Crystal record: GaAlB2N4 (Imm2)

The starting structure is that of BN (P-6m2), with 1/4 of the B replaced by Ga and 1/4 of the B replaced by Al in one ordered arrangement.

Method
We optimised the atoms and lattice with plane-wave rev-vdW-DF2 in VASP, keeping the symmetry.

Computing times, on virtual CPUs of a shared server
Method | k-points | One run
rev-vdW-DF2 (VASP) | 8×8×8 | 1.9 min on 4 CPUs
One run is the wall time to compute the 8-atom cell from scratch, at fixed geometry with those k-points, plus any analysis of its bands, orbitals and charges, which differs between methods.

A machine-learned potential finds that this structure, once disturbed, distorts and gains at least 544 meV per atom.

Structure
The crystal is orthorhombic (Imm2). Its primitive cell in extended XYZ format, in Å:
8
Lattice="-2.9126 0 0 0 0 -5.0372 1.4563 -6.388 -2.5186" pbc="T T T"
B -1.456 -3.189 -2.522
B 0 -3.199 -5.04
N 0 -3.186 -3.363
N -1.456 0 -4.16
N -1.456 -3.202 -5.882
N 0 0 -1.707
Al 0 0 -3.365
Ga -1.456 0 -0.827

Al has 3 N at 1.66 Å; Ga has 3 N at 1.70 Å; B has 3 N at 1.68 Å.

Properties
Method | Volume per atom (Å³)
rev-vdW-DF2 | 11.71